InGaSeTe (P63mc)

The starting structure is that of GaSe (P6_3/mmc), with 1/2 of the Se replaced by Te and 1/2 of the Ga replaced by In in one ordered arrangement.

The geometry is from r2SCAN+D3(BJ) (VASP, 450 eV cutoff) under symmetry constraints. Single-point runs followed with PBE+D3 (VASP). Values from PBE+D3(BJ) (GPAW) follow a separate relaxation.

Computing times, on virtual CPUs of a shared server
Method | k-points | One run
r2SCAN+D3(BJ) (VASP) | 10×10×2 | not given
r2SCAN+D3(BJ) (GPAW) | 10×10×2 | 3 min on 6 CPUs
PBE+D3(BJ) (GPAW) | 10×10×2 | 2.1 min on 2 CPUs
PBE+D3 (VASP) | 10×10×2 | not given
r2SCAN+rVV10 (VASP) | 10×10×2 | not given
One run is the wall time to compute the 8-atom cell from scratch, at fixed geometry with those k-points, plus any analysis of its bands, orbitals and charges, which differs between methods.

Spin-orbit coupling is left out of the properties listed below, though the crystal holds Te.

Band gap (eV): r2SCAN+D3(BJ) gives 0.36, PBE+D3 gives 0.16
Formation energy (eV/atom): r2SCAN+D3(BJ) gives −0.471, PBE+D3(BJ) gives −0.347
Volume per atom (Å³): r2SCAN+D3(BJ) gives 29.98, PBE+D3(BJ) gives 29.52
Harmonic-mean electron mass (m_e): r2SCAN+D3(BJ) gives 0.109
Harmonic-mean hole mass (m_e): r2SCAN+D3(BJ) gives 0.24

In r2SCAN+D3(BJ) the gap is nearly direct; the valence edge is mainly Se p and Te p.

The crystal is hexagonal (P63mc). Its primitive cell in POSCAR format:
InGaSeTe
1.0
4.0315 0 0
-2.0158 3.4914 0
0 0 17.0414
Ga Se In Te
2 2 2 2
Direct
0.3333 0.6667 0.1665
0.6667 0.3333 0.6665
0.3333 0.6667 0.6051
0.6667 0.3333 0.1051
0.6667 0.3333 0.8195
0.3333 0.6667 0.3195
0.6667 0.3333 0.4089
0.3333 0.6667 0.9089